Relaxed structures: Ni7Al

Films of Ni7Al with (100) faces were cut to different thicknesses. Each has the bulk's composition, and bare surfaces. The in-plane lattice was held at the bulk's, and all atoms relaxed.

Ni7Al (I4/mmm), spin-polarized, relaxed in r2SCAN:
{"group": "I4/mmm", "cell": {"a": 3.502, "c": 14.031}, "sites": [["Al", "2b", 0, 0, 0.5], ["Ni", "2a", 0, 0, 0], ["Ni", "4e", 0, 0, 0.2485], ["Ni", "8g", 0, 0.5, 0.1274]]}

The (100) surface of Ni7Al (I4/mmm), 3.5 Å film, spin-polarized, relaxed in r2SCAN:
16
Lattice="14.0316 0 0 0 3.5019 0 0 0 14.7451" pbc="T T F"
Al 0 1.751 6.348
Ni 1.777 0 6.509
Ni 12.255 0 6.509
Ni 5.304 0 6.641
Ni 8.728 0 6.641
Ni 3.542 1.751 6.601
Ni 7.016 1.751 6.627
Ni 10.49 1.751 6.601
Ni 0 0 8.119
Ni 3.474 0 8.144
Ni 10.557 0 8.144
Ni 1.712 1.751 8.104
Ni 12.32 1.751 8.104
Ni 5.239 1.751 8.236
Ni 8.793 1.751 8.236
Al 7.016 0 8.397

The (100) surface of Ni7Al (I4/mmm), 3.5 Å film, spin-polarized, relaxed in PBEsol:
16
Lattice="13.9546 0 0 0 3.4899 0 0 0 14.7451" pbc="T T F"
Al 0 1.745 6.363
Ni 1.777 0 6.515
Ni 12.177 0 6.515
Ni 5.262 0 6.627
Ni 8.693 0 6.627
Ni 3.506 1.745 6.582
Ni 6.977 1.745 6.636
Ni 10.449 1.745 6.582
Ni 0 0 8.109
Ni 1.715 1.745 8.118
Ni 12.239 1.745 8.118
Ni 3.471 0 8.163
Ni 10.483 0 8.163
Ni 5.2 1.745 8.23
Ni 8.755 1.745 8.23
Al 6.977 0 8.383

The (100) surface of Ni7Al (I4/mmm), 5.2 Å film, spin-polarized, relaxed in r2SCAN:
24
Lattice="14.0316 0 0 0 3.5019 0 0 0 16.4901" pbc="T T F"
Al 0 1.751 6.436
Ni 7.016 1.751 6.529
Ni 1.755 0 6.563
Ni 5.245 0 6.552
Ni 8.786 0 6.552
Ni 12.277 0 6.563
Ni 3.503 1.751 6.576
Ni 10.529 1.751 6.576
Ni 0 0 8.245
Ni 3.484 0 8.245
Al 7.016 0 8.245
Ni 10.547 0 8.245
Ni 1.744 1.751 8.245
Ni 5.241 1.751 8.245
Ni 8.79 1.751 8.245
Ni 12.287 1.751 8.245
Ni 1.755 0 9.927
Ni 5.245 0 9.938
Ni 8.786 0 9.938
Ni 12.277 0 9.927
Ni 3.503 1.751 9.914
Ni 10.529 1.751 9.914
Ni 7.016 1.751 9.961
Al 0 1.751 10.054

The (100) surface of Ni7Al (I4/mmm), 5.2 Å film, spin-polarized, relaxed in PBEsol:
24
Lattice="13.9546 0 0 0 3.4899 0 0 0 16.4901" pbc="T T F"
Al 0 1.745 6.448
Ni 6.977 1.745 6.54
Ni 1.758 0 6.567
Ni 5.205 0 6.56
Ni 8.75 0 6.56
Ni 12.196 0 6.567
Ni 3.485 1.745 6.571
Ni 10.469 1.745 6.571
Ni 0 0 8.245
Ni 3.48 0 8.245
Al 6.977 0 8.245
Ni 10.474 0 8.245
Ni 1.744 1.745 8.245
Ni 5.212 1.745 8.245
Ni 8.743 1.745 8.245
Ni 12.21 1.745 8.245
Ni 1.758 0 9.923
Ni 5.205 0 9.93
Ni 8.75 0 9.93
Ni 12.196 0 9.923
Ni 3.485 1.745 9.919
Ni 6.977 1.745 9.95
Ni 10.469 1.745 9.919
Al 0 1.745 10.042

The (100) surface of Ni7Al (I4/mmm), 7.0 Å film, spin-polarized, relaxed in r2SCAN:
32
Lattice="14.0316 0 0 0 3.5019 0 0 0 18.2352" pbc="T T F"
Ni 5.249 0 6.548
Ni 8.782 0 6.548
Al 0 1.751 6.459
Ni 7.016 1.751 6.512
Ni 1.775 0 6.559
Ni 12.257 0 6.559
Ni 3.519 1.751 6.565
Ni 10.513 1.751 6.565
Ni 0 0 8.236
Ni 3.489 0 8.23
Ni 10.542 0 8.23
Ni 1.776 1.751 8.23
Ni 5.243 1.751 8.218
Ni 8.789 1.751 8.218
Ni 12.255 1.751 8.23
Al 7.016 0 8.252
Ni 1.773 0 10.017
Ni 5.239 0 10.006
Ni 8.792 0 10.006
Ni 12.259 0 10.017
Al 0 1.751 9.983
Ni 3.526 1.751 10.005
Ni 7.016 1.751 9.999
Ni 10.505 1.751 10.005
Ni 0 0 11.723
Ni 3.497 0 11.67
Ni 10.535 0 11.67
Ni 1.767 1.751 11.688
Ni 5.241 1.751 11.677
Ni 8.791 1.751 11.677
Ni 12.265 1.751 11.688
Al 7.016 0 11.777

The (100) surface of Ni7Al (I4/mmm), 7.0 Å film, spin-polarized, relaxed in PBEsol:
32
Lattice="13.9546 0 0 0 3.4899 0 0 0 18.2352" pbc="T T F"
Al 0 1.745 6.454
Ni 6.977 1.745 6.536
Ni 1.765 0 6.566
Ni 5.206 0 6.563
Ni 8.749 0 6.563
Ni 12.19 0 6.566
Ni 3.492 1.745 6.568
Ni 10.462 1.745 6.568
Ni 0 0 8.24
Ni 3.479 0 8.242
Al 6.977 0 8.244
Ni 10.475 0 8.242
Ni 1.763 1.745 8.233
Ni 5.208 1.745 8.233
Ni 8.746 1.745 8.233
Ni 12.192 1.745 8.233
Ni 1.769 0 10.003
Ni 5.215 0 10.002
Ni 8.74 0 10.002
Ni 12.185 0 10.003
Al 0 1.745 9.991
Ni 3.498 1.745 9.993
Ni 6.977 1.745 9.995
Ni 10.456 1.745 9.993
Ni 0 0 11.699
Ni 3.485 0 11.667
Ni 10.47 0 11.667
Ni 1.771 1.745 11.672
Ni 5.212 1.745 11.669
Ni 8.742 1.745 11.669
Ni 12.183 1.745 11.672
Al 6.977 0 11.781

The (100) surface of Ni7Al (I4/mmm), 8.7 Å film, spin-polarized, relaxed in r2SCAN:
40
Lattice="14.0316 0 0 0 3.5019 0 0 0 19.9802" pbc="T T F"
Al 0 1.751 6.456
Ni 7.016 1.751 6.529
Ni 1.77 0 6.556
Ni 5.254 0 6.553
Ni 8.778 0 6.553
Ni 12.262 0 6.556
Ni 3.518 1.751 6.559
Ni 10.513 1.751 6.559
Ni 0 0 8.23
Ni 3.484 0 8.227
Ni 10.548 0 8.227
Ni 1.775 1.751 8.229
Ni 5.233 1.751 8.222
Ni 8.799 1.751 8.222
Ni 12.257 1.751 8.229
Al 7.016 0 8.264
Ni 1.773 0 9.99
Ni 5.221 0 9.99
Ni 8.811 0 9.99
Ni 12.258 0 9.99
Al 0 1.751 9.99
Ni 3.521 1.751 9.99
Ni 7.016 1.751 9.99
Ni 10.511 1.751 9.99
Ni 0 0 11.75
Al 7.016 0 11.716
Ni 3.484 0 11.753
Ni 10.548 0 11.753
Ni 1.775 1.751 11.751
Ni 5.233 1.751 11.759
Ni 8.799 1.751 11.759
Ni 12.257 1.751 11.751
Ni 1.77 0 13.424
Ni 5.254 0 13.427
Ni 8.778 0 13.427
Ni 12.262 0 13.424
Ni 3.518 1.751 13.421
Ni 10.513 1.751 13.421
Al 0 1.751 13.524
Ni 7.016 1.751 13.451

The (100) surface of Ni7Al (I4/mmm), 8.7 Å film, spin-polarized, relaxed in PBEsol:
40
Lattice="13.9546 0 0 0 3.4899 0 0 0 19.9802" pbc="T T F"
Al 0 1.745 6.454
Ni 6.977 1.745 6.55
Ni 1.76 0 6.561
Ni 5.203 0 6.563
Ni 8.752 0 6.563
Ni 12.194 0 6.561
Ni 3.488 1.745 6.567
Ni 10.467 1.745 6.567
Ni 0 0 8.236
Ni 3.475 0 8.237
Al 6.977 0 8.249
Ni 10.48 0 8.237
Ni 1.761 1.745 8.233
Ni 5.201 1.745 8.233
Ni 8.753 1.745 8.233
Ni 12.194 1.745 8.233
Ni 1.773 0 9.99
Ni 5.198 0 9.99
Ni 8.757 0 9.99
Ni 12.182 0 9.99
Al 0 1.745 9.99
Ni 3.502 1.745 9.99
Ni 6.977 1.745 9.99
Ni 10.453 1.745 9.99
Ni 0 0 11.745
Ni 3.475 0 11.743
Al 6.977 0 11.732
Ni 10.48 0 11.743
Ni 1.761 1.745 11.747
Ni 5.201 1.745 11.747
Ni 8.753 1.745 11.747
Ni 12.194 1.745 11.747
Ni 1.76 0 13.419
Ni 5.203 0 13.417
Ni 8.752 0 13.417
Ni 12.194 0 13.419
Ni 3.488 1.745 13.414
Ni 6.977 1.745 13.43
Ni 10.467 1.745 13.414
Al 0 1.745 13.526
